Relaxed structures from a DFT study of Si on Ga's site in GaN (P63mc)

They can include metastable forms and reference structures, such as a clean host or a free molecule. Learned potentials proposed many of the starting structures, and made any amorphous part.

A periodic cell (Ga35N36Si, charge +1), relaxed in r2SCAN:
72
Lattice="9.5516 0 0 4.7758 8.2719 0 0 0 10.3689" pbc="T T T"
Si 9.554 1.841 0.001
Ga 3.185 1.856 0.004
Ga 6.381 1.856 0.005
Ga 4.784 4.598 0.002
Ga 7.959 4.588 0.006
Ga 11.161 4.586 0.005
Ga 6.363 7.354 0.006
Ga 9.561 7.359 0.011
Ga 12.758 7.352 0.005
N 9.555 1.838 1.78
N 3.186 1.837 1.948
N 6.373 1.838 1.948
N 7.961 4.592 1.949
N 11.147 4.593 1.948
N 12.741 7.35 1.948
N 6.369 7.35 1.949
N 4.778 4.594 1.954
N 9.554 7.351 1.96
Ga 1.597 0.916 2.566
Ga 4.779 0.917 2.597
Ga 7.961 0.915 2.566
Ga 3.188 3.676 2.599
Ga 6.368 3.676 2.598
Ga 9.555 3.678 2.567
Ga 4.779 6.429 2.6
Ga 7.963 6.432 2.598
Ga 11.146 6.433 2.597
N 1.591 0.926 4.516
N 4.784 0.926 4.55
N 7.976 0.927 4.516
N 9.558 3.668 4.517
N 3.188 3.677 4.551
N 6.379 3.678 4.55
N 4.785 6.44 4.552
N 7.964 6.435 4.552
N 11.154 6.434 4.551
Ga 3.185 1.839 5.184
Ga 6.382 1.839 5.184
Ga 9.559 1.84 5.176
Ga 4.783 4.598 5.182
Ga 7.972 4.594 5.186
Ga 11.146 4.594 5.184
Ga 6.375 7.362 5.186
Ga 9.56 7.356 5.183
Ga 12.744 7.362 5.184
N 3.176 1.829 7.149
N 6.381 1.829 7.15
N 9.554 1.835 7.125
N 4.778 4.593 7.135
N 11.134 4.588 7.15
N 9.554 7.352 7.136
N 7.974 4.587 7.152
N 6.372 7.365 7.153
N 12.738 7.363 7.15
Ga 1.58 0.928 7.781
Ga 4.779 0.914 7.769
Ga 7.977 0.926 7.78
Ga 3.188 3.675 7.767
Ga 6.368 3.675 7.768
Ga 9.555 3.656 7.78
Ga 4.779 6.429 7.768
Ga 7.967 6.434 7.769
Ga 11.143 6.434 7.768
N 4.784 0.924 9.729
N 3.192 3.679 9.721
N 6.378 3.681 9.722
N 4.786 6.438 9.723
N 7.968 6.437 9.731
N 11.152 6.436 9.729
N 1.463 1.005 9.786
N 8.1 0.997 9.784
N 9.563 3.522 9.786

A periodic cell (Ga35N36Si, charge -1), relaxed in r2SCAN:
72
Lattice="9.5516 0 0 4.7758 8.2719 0 0 0 10.3689" pbc="T T T"
Ga 6.377 1.852 0.007
Ga 7.959 4.593 0.003
Ga 11.158 4.598 0.011
Ga 12.749 7.348 0.009
Ga 9.553 7.359 0
N 9.528 1.844 1.798
N 3.151 1.831 1.916
N 4.757 4.593 1.937
N 6.345 7.359 1.925
N 12.725 7.355 1.948
N 6.351 1.842 1.954
N 7.947 4.593 1.954
N 11.128 4.59 1.954
N 9.537 7.355 1.956
Ga 1.568 0.916 2.495
Ga 4.755 0.923 2.583
Ga 7.948 0.922 2.591
Ga 3.171 3.667 2.585
Ga 6.352 3.681 2.593
Ga 9.536 3.663 2.6
Ga 4.761 6.431 2.577
Ga 7.94 6.434 2.573
Ga 11.128 6.429 2.589
N 1.59 0.927 4.516
N 4.784 0.922 4.545
N 3.186 3.68 4.543
N 6.374 3.682 4.539
N 4.771 6.433 4.531
N 7.967 6.433 4.537
N 11.15 6.435 4.534
N 7.98 0.927 4.552
N 9.555 3.66 4.557
Ga 6.372 7.352 5.137
Ga 3.189 1.834 5.166
Ga 6.378 1.847 5.17
Ga 9.596 1.812 5.214
Ga 4.788 4.596 5.155
Ga 7.965 4.601 5.173
Ga 11.15 4.596 5.173
Ga 9.563 7.353 5.154
Ga 12.74 7.356 5.176
N 6.386 1.842 7.123
N 4.779 4.582 7.107
N 7.966 4.574 7.128
N 11.136 4.6 7.136
N 6.341 7.329 7.129
N 9.552 7.347 7.107
N 12.728 7.353 7.138
N 3.187 1.845 7.164
N 9.58 1.824 7.18
Ga 1.642 0.861 7.733
Ga 3.188 3.697 7.74
Ga 4.751 6.403 7.742
Ga 4.799 0.903 7.757
Ga 7.992 0.924 7.765
Ga 9.559 3.646 7.757
Ga 6.37 3.668 7.763
Ga 7.971 6.422 7.762
Ga 11.13 6.435 7.758
N 4.803 0.924 9.725
N 3.186 3.695 9.696
N 6.364 3.686 9.715
N 4.774 6.445 9.697
N 7.978 6.422 9.724
N 11.143 6.443 9.723
N 1.473 1.026 9.845
N 8.068 1.006 9.768
N 9.541 3.545 9.763
Ga 3.22 1.888 10.343
Ga 6.356 7.344 10.332
Si 9.535 1.86 10.362
Ga 4.783 4.606 10.356

A periodic cell (Ga35N36Si, charge -1), relaxed in r2SCAN:
72
Lattice="9.5516 0 0 4.7758 8.2719 0 0 0 10.3689" pbc="T T T"
Ga 6.372 1.852 -0.001
Ga 9.554 7.353 0.002
N 9.55 1.837 1.767
N 3.181 1.838 1.939
N 6.368 1.839 1.942
N 4.775 4.594 1.945
N 7.959 4.593 1.94
N 11.144 4.593 1.941
N 6.366 7.353 1.936
N 12.737 7.352 1.941
N 9.552 7.353 1.95
Ga 1.594 0.915 2.559
Ga 4.774 0.917 2.588
Ga 7.952 0.914 2.562
Ga 3.185 3.675 2.591
Ga 6.364 3.676 2.592
Ga 9.55 3.679 2.559
Ga 4.775 6.429 2.589
Ga 7.959 6.432 2.586
Ga 11.142 6.432 2.588
N 1.584 0.923 4.505
N 4.776 0.922 4.54
N 7.967 0.924 4.51
N 3.183 3.676 4.542
N 6.369 3.677 4.544
N 9.552 3.666 4.508
N 4.776 6.436 4.54
N 7.958 6.433 4.537
N 11.146 6.433 4.539
Ga 3.18 1.837 5.174
Ga 6.374 1.838 5.176
Ga 9.554 1.838 5.158
Ga 4.777 4.597 5.178
Ga 7.965 4.593 5.175
Ga 11.141 4.593 5.175
Ga 6.368 7.359 5.173
Ga 9.553 7.354 5.174
Ga 12.738 7.358 5.176
N 3.176 1.834 7.14
N 6.378 1.833 7.141
N 9.553 1.837 7.107
N 4.777 4.595 7.128
N 7.97 4.59 7.14
N 11.134 4.591 7.139
N 6.367 7.362 7.138
N 9.553 7.352 7.124
N 12.735 7.364 7.14
Ga 1.577 0.926 7.763
Ga 4.776 0.913 7.763
Ga 7.976 0.927 7.768
Ga 3.184 3.677 7.762
Ga 6.366 3.676 7.763
Ga 9.552 3.656 7.766
Ga 4.775 6.431 7.763
Ga 7.962 6.436 7.761
Ga 11.139 6.435 7.763
N 4.776 0.918 9.719
N 3.184 3.679 9.714
N 6.369 3.677 9.716
N 4.775 6.434 9.715
N 7.962 6.435 9.718
N 11.144 6.434 9.72
N 1.462 1 9.77
N 8.094 1 9.774
N 9.551 3.516 9.772
Si 9.556 1.836 10.355
Ga 3.184 1.855 10.366
Ga 4.779 4.597 10.364
Ga 7.951 4.588 10.367
Ga 11.153 4.585 10.367
Ga 6.357 7.348 10.364
Ga 12.75 7.351 10.367

A periodic cell (Ga69N70Si, charge +1), relaxed in r2SCAN:
140
Lattice="9.5516 5.5146 -5.1844 3.1839 11.0292 5.1844 11.1435 -2.7573 5.1844" pbc="T T T"
N 9.551 7.353 -3.405
N 7.963 4.598 -3.237
N 11.143 4.598 -3.238
Ga 6.365 3.675 -2.596
Ga 9.552 3.67 -2.591
Ga 7.954 6.431 -2.616
Ga 11.149 6.432 -2.619
N 7.969 6.439 -0.671
N 11.133 6.44 -0.673
N 9.553 9.178 -0.673
N 1.455 0.998 -0.591
N 6.367 3.677 -0.646
N 9.555 3.673 -0.642
N 12.745 3.676 -0.642
N 15.95 3.678 -0.639
N 14.328 6.433 -0.645
N 12.739 9.193 -0.643
N 11.144 11.948 -0.644
Ga 6.355 1.838 -0.007
Ga 9.549 1.834 -0.003
Ga 12.733 1.837 -0.004
Ga 3.173 1.855 0.002
Ga 4.78 4.598 -0.004
Ga 7.961 4.596 -0.012
Ga 11.147 4.599 -0.014
Ga 14.338 4.597 -0.003
Ga 17.523 4.612 0.005
Ga 6.369 7.354 -0.012
Ga 9.552 7.353 -0.003
Ga 12.733 7.353 -0.01
Ga 15.915 7.356 -0.002
Ga 7.965 10.112 -0.014
Ga 11.142 10.108 -0.01
Ga 14.333 10.114 -0.002
Ga 12.736 12.863 -0.002
N 3.18 1.841 1.945
N 6.366 1.838 1.946
N 15.917 1.837 1.95
N 1.592 4.593 1.945
N 4.776 4.596 1.948
N 7.963 4.596 1.942
N 11.144 4.599 1.94
N 17.515 4.597 1.948
N 6.37 7.356 1.943
N 9.552 7.353 1.944
N 12.732 7.35 1.942
N 15.918 7.35 1.95
N 19.104 7.351 1.947
N 7.963 10.11 1.941
N 11.139 10.109 1.942
N 17.514 10.109 1.947
N 12.732 12.868 1.95
N 15.92 12.871 1.947
N 4.781 -0.918 1.953
N 9.56 1.831 1.962
N 12.725 1.83 1.961
N 14.326 4.592 1.951
N 14.328 10.111 1.951
N 9.547 12.869 1.951
Ga 4.778 0.919 2.59
Ga 7.955 0.922 2.585
Ga 11.142 0.899 2.582
Ga 14.327 0.919 2.585
Ga 3.19 3.681 2.595
Ga 6.37 3.678 2.586
Ga 9.556 3.678 2.581
Ga 12.73 3.675 2.583
Ga 15.916 3.675 2.588
Ga 4.778 6.436 2.586
Ga 7.96 6.434 2.584
Ga 11.142 6.434 2.589
Ga 14.323 6.434 2.588
Ga 17.506 6.438 2.594
Ga 20.696 6.44 2.566
Ga 6.37 9.195 2.581
Ga 9.551 9.191 2.589
Ga 12.732 9.19 2.581
Ga 15.92 9.191 2.586
Ga 19.106 9.198 2.589
Ga 7.955 11.945 2.583
Ga 11.14 11.945 2.588
Ga 17.512 11.949 2.586
Ga 14.327 11.95 2.585
Ga 15.926 14.705 2.589
N 7.961 0.918 4.539
N 14.327 0.918 4.539
N 12.722 3.648 4.54
N 6.373 3.675 4.539
N 9.567 3.652 4.539
N 15.92 3.675 4.538
N 4.778 6.438 4.539
N 7.961 6.433 4.538
N 11.145 6.429 4.545
N 14.322 6.426 4.546
N 17.511 6.437 4.542
N 3.185 9.192 4.54
N 6.355 9.215 4.539
N 9.549 9.193 4.545
N 12.732 9.188 4.538
N 15.921 9.188 4.54
N 19.109 9.198 4.542
N 7.929 11.949 4.54
N 11.135 11.946 4.546
N 14.326 11.949 4.54
N 17.514 11.949 4.545
N 20.712 11.972 4.546
N 9.687 -1.761 4.594
N 11.144 0.761 4.593
Si 11.142 -0.919 5.178
Ga 9.543 1.823 5.187
Ga 12.744 1.82 5.187
Ga 7.966 4.592 5.178
Ga 11.145 4.594 5.185
Ga 14.322 4.585 5.178
Ga 6.368 7.36 5.178
Ga 9.552 7.353 5.182
Ga 12.734 7.355 5.185
Ga 15.914 7.353 5.182
Ga 4.759 10.11 5.187
Ga 7.959 10.112 5.185
Ga 11.144 10.107 5.185
Ga 14.325 10.109 5.161
Ga 17.51 10.109 5.181
Ga 20.702 10.118 5.182
Ga 19.105 12.868 5.184
Ga 22.307 12.868 5.189
N 11.146 4.6 7.137
N 14.326 4.595 7.131
N 9.553 7.354 7.136
N 12.738 7.365 7.15
N 15.916 7.364 7.147
N 11.155 10.107 7.149
N 14.325 10.11 7.116
N 17.498 10.106 7.146
Ga 12.736 3.679 7.775
Ga 11.143 6.439 7.775
Ga 14.327 6.43 7.77
Ga 9.556 9.189 7.775
Ga 12.752 9.201 7.77
Ga 15.9 9.201 7.767

A periodic cell (Ga35N36Si, charge +1), relaxed in HSE06:
72
Lattice="9.5516 0 0 4.7758 8.2719 0 0 0 10.3689" pbc="T T T"
Ga 3.189 1.861 0.01
Ga 6.377 1.86 0.01
Ga 4.783 4.598 0.004
Ga 7.951 4.589 0.008
Ga 11.166 4.585 0.009
Ga 6.358 7.346 0.007
Ga 12.761 7.347 0.009
Ga 9.56 7.355 0.012
N 9.554 1.837 1.783
N 7.96 4.594 1.949
N 6.369 7.349 1.948
N 3.188 1.839 1.951
N 6.369 1.839 1.951
N 4.779 4.593 1.956
N 11.149 4.593 1.951
N 12.74 7.35 1.951
N 9.555 7.352 1.96
Ga 1.603 0.912 2.565
Ga 4.778 0.916 2.601
Ga 7.953 0.913 2.568
Ga 3.19 3.677 2.602
Ga 6.368 3.677 2.602
Ga 9.554 3.685 2.565
Ga 4.779 6.429 2.6
Ga 7.964 6.434 2.599
Ga 11.145 6.433 2.6
N 1.591 0.927 4.515
N 7.975 0.926 4.517
N 9.559 3.67 4.514
N 4.784 0.924 4.554
N 3.19 3.678 4.554
N 6.377 3.678 4.554
N 4.783 6.438 4.551
N 7.967 6.436 4.551
N 11.153 6.435 4.553
Ga 3.185 1.839 5.181
Ga 6.38 1.839 5.183
Ga 9.559 1.841 5.166
Ga 4.783 4.598 5.184
Ga 7.972 4.595 5.18
Ga 11.146 4.594 5.182
Ga 6.374 7.361 5.179
Ga 9.559 7.355 5.185
Ga 12.744 7.36 5.182
N 9.554 1.837 7.115
N 4.779 4.594 7.137
N 7.973 4.589 7.149
N 11.136 4.589 7.15
N 6.371 7.362 7.147
N 9.555 7.351 7.14
N 3.177 1.831 7.15
N 6.381 1.831 7.151
N 12.738 7.363 7.15
Ga 1.577 0.927 7.768
Ga 4.779 0.914 7.772
Ga 7.981 0.928 7.77
Ga 3.189 3.677 7.77
Ga 6.37 3.677 7.771
Ga 9.555 3.655 7.768
Ga 4.779 6.431 7.77
Ga 7.966 6.435 7.77
Ga 11.144 6.434 7.772
N 4.783 0.922 9.733
N 3.193 3.68 9.725
N 6.374 3.68 9.725
N 4.784 6.434 9.724
N 7.967 6.437 9.732
N 11.153 6.436 9.734
N 1.473 0.999 9.778
N 8.095 0.997 9.782
N 9.561 3.526 9.78
Si 9.561 1.839 10.365

A periodic cell (Ga35N36Si, net moment 1 μB), relaxed in HSE06:
72
Lattice="9.5516 0 0 4.7758 8.2719 0 0 0 10.3689" pbc="T T T"
Ga 3.187 1.858 0.009
Ga 6.376 1.856 0.009
Ga 4.783 4.597 0.005
Ga 7.954 4.588 0.007
Ga 11.161 4.585 0.008
Ga 6.359 7.347 0.006
Ga 12.758 7.349 0.007
Ga 9.559 7.354 0.012
N 9.555 1.837 1.78
N 7.961 4.594 1.949
N 6.37 7.349 1.948
N 3.189 1.84 1.952
N 6.371 1.84 1.952
N 4.78 4.594 1.958
N 11.15 4.593 1.951
N 9.556 7.353 1.961
N 12.741 7.351 1.95
Ga 1.603 0.913 2.564
Ga 4.78 0.917 2.6
Ga 7.955 0.914 2.567
Ga 3.191 3.677 2.603
Ga 6.37 3.677 2.604
Ga 9.555 3.683 2.564
Ga 4.78 6.429 2.6
Ga 7.965 6.433 2.597
Ga 11.147 6.433 2.598
N 1.59 0.925 4.514
N 7.974 0.925 4.516
N 9.558 3.669 4.514
N 7.965 6.435 4.55
N 4.782 0.924 4.553
N 3.189 3.678 4.554
N 6.375 3.678 4.555
N 4.782 6.436 4.551
N 11.152 6.434 4.551
Ga 3.184 1.838 5.182
Ga 6.38 1.838 5.183
Ga 9.558 1.84 5.164
Ga 4.782 4.598 5.187
Ga 7.971 4.594 5.181
Ga 11.146 4.594 5.182
Ga 6.374 7.36 5.18
Ga 9.559 7.355 5.184
Ga 12.744 7.36 5.182
N 9.555 1.838 7.113
N 4.78 4.595 7.14
N 7.974 4.591 7.148
N 11.138 4.591 7.149
N 6.372 7.364 7.147
N 9.556 7.352 7.137
N 12.739 7.364 7.149
N 3.179 1.832 7.15
N 6.381 1.833 7.151
Ga 1.578 0.928 7.77
Ga 4.78 0.914 7.773
Ga 7.981 0.928 7.772
Ga 3.189 3.677 7.773
Ga 6.372 3.677 7.773
Ga 9.556 3.656 7.77
Ga 4.78 6.433 7.772
Ga 7.967 6.436 7.771
Ga 11.145 6.436 7.773
N 4.781 0.921 9.733
N 3.191 3.68 9.727
N 6.374 3.679 9.727
N 4.782 6.434 9.726
N 7.966 6.436 9.731
N 11.151 6.435 9.733
N 1.469 0.999 9.778
N 8.096 0.998 9.782
N 9.559 3.522 9.78
Si 9.56 1.837 10.364

A periodic cell (Ga35N36Si, charge +1), relaxed in DD-RSH-CAM:
72
Lattice="9.5516 0 0 4.7758 8.2719 0 0 0 10.3689" pbc="T T T"
Ga 3.188 1.862 0.01
Ga 6.378 1.861 0.01
Ga 4.783 4.598 0.004
Ga 7.951 4.587 0.008
Ga 11.166 4.584 0.009
Ga 6.356 7.346 0.007
Ga 12.763 7.348 0.009
Ga 9.56 7.355 0.012
N 9.554 1.836 1.78
N 7.959 4.594 1.949
N 6.369 7.348 1.949
N 3.188 1.839 1.952
N 6.369 1.839 1.952
N 4.779 4.593 1.957
N 11.149 4.593 1.951
N 12.739 7.349 1.951
N 9.555 7.352 1.96
Ga 1.604 0.912 2.562
Ga 4.779 0.916 2.601
Ga 7.953 0.913 2.565
Ga 3.19 3.677 2.602
Ga 6.368 3.677 2.602
Ga 9.554 3.685 2.562
Ga 4.779 6.429 2.6
Ga 7.964 6.434 2.598
Ga 11.145 6.433 2.6
N 1.591 0.927 4.514
N 7.976 0.926 4.516
N 9.56 3.67 4.514
N 4.784 0.924 4.555
N 3.19 3.678 4.554
N 6.377 3.678 4.554
N 4.783 6.438 4.552
N 7.967 6.436 4.552
N 11.153 6.436 4.554
Ga 3.185 1.838 5.181
Ga 6.381 1.839 5.182
Ga 9.559 1.841 5.165
Ga 4.783 4.598 5.183
Ga 7.972 4.595 5.18
Ga 11.146 4.594 5.181
Ga 6.374 7.361 5.178
Ga 9.559 7.355 5.185
Ga 12.744 7.361 5.181
N 9.554 1.837 7.114
N 4.779 4.594 7.138
N 7.973 4.589 7.149
N 6.371 7.362 7.148
N 9.555 7.351 7.141
N 3.176 1.83 7.151
N 6.381 1.831 7.152
N 11.136 4.588 7.151
N 12.738 7.363 7.151
Ga 1.576 0.928 7.768
Ga 4.779 0.914 7.771
Ga 7.982 0.929 7.77
Ga 3.189 3.677 7.77
Ga 6.37 3.677 7.771
Ga 9.555 3.654 7.768
Ga 4.779 6.431 7.769
Ga 7.965 6.435 7.769
Ga 11.144 6.434 7.772
N 4.783 0.923 9.734
N 3.193 3.681 9.725
N 6.374 3.681 9.726
N 4.784 6.434 9.725
N 7.967 6.437 9.733
N 11.154 6.436 9.735
N 1.47 1 9.78
N 8.098 0.999 9.784
N 9.561 3.523 9.781
Si 9.561 1.839 10.366

A periodic cell (Ga35N36Si, net moment 1 μB), relaxed in DD-RSH-CAM:
72
Lattice="9.5516 0 0 4.7758 8.2719 0 0 0 10.3689" pbc="T T T"
Ga 3.186 1.859 0.009
Ga 6.377 1.857 0.009
Ga 4.783 4.597 0.005
Ga 7.954 4.587 0.007
Ga 11.161 4.584 0.008
Ga 6.358 7.348 0.006
Ga 12.759 7.35 0.007
Ga 9.559 7.354 0.011
N 9.555 1.837 1.777
N 7.96 4.594 1.95
N 6.37 7.349 1.949
N 3.189 1.84 1.952
N 6.37 1.84 1.952
N 4.78 4.594 1.958
N 11.15 4.593 1.951
N 9.556 7.353 1.961
N 12.741 7.35 1.951
Ga 1.603 0.913 2.562
Ga 4.78 0.917 2.6
Ga 7.955 0.914 2.564
Ga 3.191 3.677 2.603
Ga 6.37 3.677 2.603
Ga 9.555 3.683 2.562
Ga 4.78 6.429 2.6
Ga 7.965 6.433 2.596
Ga 11.147 6.433 2.598
N 1.59 0.926 4.513
N 7.974 0.925 4.516
N 9.558 3.669 4.513
N 4.782 0.924 4.553
N 3.189 3.678 4.555
N 6.375 3.678 4.556
N 4.782 6.437 4.552
N 7.965 6.435 4.55
N 11.152 6.434 4.551
Ga 3.184 1.838 5.182
Ga 6.38 1.838 5.182
Ga 9.558 1.84 5.163
Ga 4.782 4.598 5.187
Ga 7.971 4.594 5.18
Ga 11.146 4.593 5.181
Ga 6.373 7.36 5.179
Ga 9.559 7.354 5.183
Ga 12.744 7.36 5.181
N 9.555 1.838 7.112
N 4.78 4.595 7.141
N 7.974 4.591 7.149
N 11.138 4.59 7.15
N 6.372 7.364 7.147
N 9.556 7.352 7.138
N 12.739 7.364 7.15
N 3.178 1.832 7.151
N 6.382 1.832 7.151
Ga 1.577 0.929 7.769
Ga 4.78 0.914 7.773
Ga 7.983 0.929 7.772
Ga 3.189 3.677 7.773
Ga 6.372 3.677 7.773
Ga 9.556 3.655 7.77
Ga 4.78 6.433 7.772
Ga 7.967 6.436 7.771
Ga 11.145 6.436 7.773
N 4.781 0.921 9.734
N 3.191 3.68 9.728
N 6.374 3.679 9.728
N 4.782 6.434 9.727
N 7.966 6.436 9.732
N 11.151 6.435 9.734
N 1.467 1 9.78
N 8.099 1 9.784
N 9.559 3.519 9.781
Si 9.56 1.837 10.364
